Relaxed structures: Eu2GeSe4

In Eu2GeSe4, one Eu atom in 8 (site 1 of 2) was replaced by La, Er or Yb. All runs used one cell of 28 atoms, in which the atoms and the lattice relaxed.

Eu2GeSe4 (P21), spin-polarized, relaxed in PBEsol:
{"group": "P2_1", "cell": {"a": 6.803, "b": 7.016, "c": 8.089, "beta": 107.68}, "sites": [["Eu", "2a", 0.2268, 0.9926, 0.0579], ["Eu", "2a", 0.2399, 0.9767, 0.5593], ["Ge", "2a", 0.2427, 0.5194, 0.8112], ["Se", "2a", 0.0185, 0.2472, 0.7528], ["Se", "2a", 0.0203, 0.2608, 0.259], ["Se", "2a", 0.4287, 0.5711, 0.6063], ["Se", "2a", 0.4342, 0.5917, 0.1063]]}

Eu2GeSe4 (P21), spin-polarized, relaxed in r2SCAN:
{"group": "P2_1", "cell": {"a": 6.942, "b": 7.155, "c": 8.289, "beta": 107.76}, "sites": [["Eu", "2a", 0.2222, 0.9927, 0.0546], ["Eu", "2a", 0.2511, 0.9777, 0.563], ["Ge", "2a", 0.2351, 0.5253, 0.8065], ["Se", "2a", 0.0184, 0.2607, 0.2626], ["Se", "2a", 0.0272, 0.2553, 0.7512], ["Se", "2a", 0.4228, 0.5822, 0.092], ["Se", "2a", 0.4292, 0.5658, 0.618]]}

La substituting for Eu (site 1 of 2) in Eu2GeSe4 (P21), 1 in 8, spin-polarized, relaxed in PBEsol:
28
Lattice="-4.2792 -0.0748 -7.7966 6.8562 7.1092 0.0629 6.6916 -6.9482 0.0195" pbc="T T T"
Eu 3.832 -0.048 -7.368
La -2.913 -0.168 -7.344
Se 5.132 -2.861 -6.955
Se 5.193 4.398 -6.546
Ge 7.124 0.256 -6.258
Ge 0.375 0.1 -6.245
Se 1.776 -1.779 -5.855
Se 1.92 -5.193 -5.811
Se 8.47 -1.672 -5.818
Se 2 1.8 -5.762
Se -1.425 0.644 -4.782
Se 5.319 0.715 -4.827
Eu 6.553 -3.561 -4.312
Eu 6.696 3.494 -4.231
Eu 2.798 -0.27 -3.423
Se 3.917 -3.014 -3.325
Eu 9.469 -0.069 -3.345
Se 3.901 3.997 -3.036
Se 7.244 -1.633 -1.978
Se 0.79 1.739 -1.914
Se 7.429 1.75 -1.922
Se 7.459 5.344 -1.886
Ge 8.855 -3.302 -1.414
Ge 9.097 3.528 -1.311
Se 4.08 0.613 -0.736
Se 10.87 0.772 -0.744
Eu 5.115 -3.417 -0.5
Eu 5.452 3.509 -0.434

La substituting for Eu (site 1 of 2) in Eu2GeSe4 (P21), 1 in 8, spin-polarized, relaxed in r2SCAN:
28
Lattice="-4.3606 -0.0893 -7.9843 7 7.2401 0.0691 6.821 -7.0655 0.007" pbc="T T T"
Eu 3.911 -0.063 -7.567
La -2.95 -0.218 -7.522
Se 5.238 -2.967 -7.226
Se 5.244 4.423 -6.74
Ge 0.432 0.144 -6.381
Ge 7.297 0.301 -6.415
Se 1.934 -5.295 -5.978
Se 1.755 -1.764 -5.993
Se 8.591 -1.638 -5.974
Se 2.03 1.833 -5.901
Se -1.404 0.586 -4.957
Se 5.473 0.661 -5.004
Eu 6.635 -3.631 -4.44
Eu 6.76 3.564 -4.36
Eu 2.901 -0.281 -3.503
Se 4.004 -3.064 -3.364
Eu 9.682 -0.053 -3.418
Se 3.958 4.063 -2.999
Se 0.648 -1.791 -2.004
Se 7.406 -1.67 -2.037
Se 7.616 1.826 -1.983
Se 0.882 1.799 -1.937
Ge 8.995 -3.327 -1.471
Ge 9.255 3.621 -1.387
Se 4.192 0.549 -0.669
Se 11.11 0.753 -0.698
Eu 5.16 -3.449 -0.509
Eu 5.596 3.59 -0.429
